Relaxed structures: Pb3CdTe4

In Pb3CdTe4, every Cd atom was replaced by Zn or Hg. Each began in the structure of Pb3CdTe4, and the atoms and the lattice relaxed within its symmetry.

Pb3CdTe4 (C2/m), relaxed in r2SCAN:
{"group": "C2/m", "cell": {"a": 15.04, "b": 4.541, "c": 7.876, "beta": 99.86}, "sites": [["Cd", "2a", 0, 0, 0], ["Pb", "2d", 0, 0.5, 0.5], ["Pb", "4i", 0.2462, 0, 0.7508], ["Te", "4i", 0.1154, 0.5, 0.8866], ["Te", "4i", 0.1234, 0, 0.3608]]}

Pb3ZnTe4 (C2/m), unstable to distortion according to a learned potential, relaxed in PBEsol:
{"group": "C2/m", "cell": {"a": 14.682, "b": 4.376, "c": 7.707, "beta": 100.59}, "sites": [["Pb", "2d", 0, 0.5, 0.5], ["Pb", "4i", 0.24, 0, 0.7501], ["Te", "4i", 0.1087, 0.5, 0.8964], ["Te", "4i", 0.1211, 0, 0.3459], ["Zn", "2a", 0, 0, 0]]}

Pb3HgTe4 (C2/m), unstable to distortion according to a learned potential, relaxed in PBEsol:
{"group": "C2/m", "cell": {"a": 14.781, "b": 4.47, "c": 7.801, "beta": 99.43}, "sites": [["Hg", "2a", 0, 0, 0], ["Pb", "2d", 0, 0.5, 0.5], ["Pb", "4i", 0.2438, 0, 0.7501], ["Te", "4i", 0.1149, 0.5, 0.8855], ["Te", "4i", 0.126, 0, 0.3672]]}

Pb3ZnTe4 (C2/m), held on the lattice of Pb3CdTe4, relaxed in r2SCAN:
{"group": "C2/m", "cell": {"a": 15.038, "b": 4.542, "c": 7.875, "beta": 99.88}, "sites": [["Pb", "2d", 0, 0.5, 0.5], ["Pb", "4i", 0.2462, 0, 0.7551], ["Te", "4i", 0.111, 0.5, 0.8933], ["Te", "4i", 0.1187, 0, 0.3436], ["Zn", "2a", 0, 0, 0]]}

Pb3ZnTe4 (C2/m), held on the lattice of Pb3CdTe4, relaxed in PBEsol:
{"group": "C2/m", "cell": {"a": 14.817, "b": 4.486, "c": 7.752, "beta": 99.76}, "sites": [["Pb", "2d", 0, 0.5, 0.5], ["Pb", "4i", 0.2423, 0, 0.751], ["Te", "4i", 0.1092, 0.5, 0.8952], ["Te", "4i", 0.1204, 0, 0.3456], ["Zn", "2a", 0, 0, 0]]}
